Monoclinic Fe2Ni2Tl2Te3S from first principles

This crystal was derived from FeNiTlS2 (I-4m2; itself made from Ni2TlS2 by substitution) by replacing 75% of the S by Te in an ordered pattern.

The geometry is from PBEsol (VASP, 450 eV cutoff) under symmetry constraints. Values from the machine-learned potential PET-OMat-S follow a separate relaxation.

Computing times, on virtual CPUs of a shared server
Method | k-points | One run
PBEsol (VASP) | 6×6×6 | 3.9 min on 8 CPUs
PET-OMat-S | n/a | under 1 s on 1 CPU
One run is the wall time to compute the 10-atom cell from scratch, at fixed geometry with those k-points, plus any analysis of its bands, orbitals and charges, which differs between methods.

The density of states is a broadened average over interpolated bands, and can be 20% or more from the value at the Fermi level itself. The formation energy's elemental references include the S8 molecule. Bulk Fe2Ni2Tl2Te3S was computed with parallel spins. At its relaxed geometry under PBEsol, one antiparallel start ends about 145 meV per magnetic atom lower, so the moment, gap and stability given are not the ground state's.

data_Fe2Ni2Tl2Te3S
_symmetry_space_group_name_H-M 'C2'
_symmetry_Int_Tables_number 5
_cell_length_a 5.326
_cell_length_b 15.033
_cell_length_c 5.329
_cell_angle_alpha 90
_cell_angle_beta 90.08
_cell_angle_gamma 90
loop_
_atom_site_label
_atom_site_fract_x
_atom_site_fract_y
_atom_site_fract_z
Te1 0 0.3561 0
Te2 0 0.8547 0.5
Te3 0 0.1365 0.5
S1 0 0.6636 0
Fe1 0.2418 0.7444 0.2407
Ni1 0.2541 0.2438 0.2448
Tl1 0 0.0062 0
Tl2 0 0.5066 0.5

Formation energy (eV/atom): PBEsol gives −0.158, PET-OMat-S gives −0.160
Spin moment per atom (μB): PBEsol gives 0.46
Volume per atom (Å³): PBEsol gives 21.33, PET-OMat-S gives 23.07
Bulk modulus (GPa): PET-OMat-S gives 33
Density of states within 0.4 eV of E_F (states/eV per atom): PBEsol gives 0.85

It has no band gap in PBEsol, and the states at the Fermi level are mainly Fe d and Ni d.

At 0 K, PET-OMat-S finds a vibration that is very soft or unstable. Its PBEsol energy of mixing from FeNiTlS2 and FeNiTlTe2 in the I-4m2 structure is +10 meV/atom.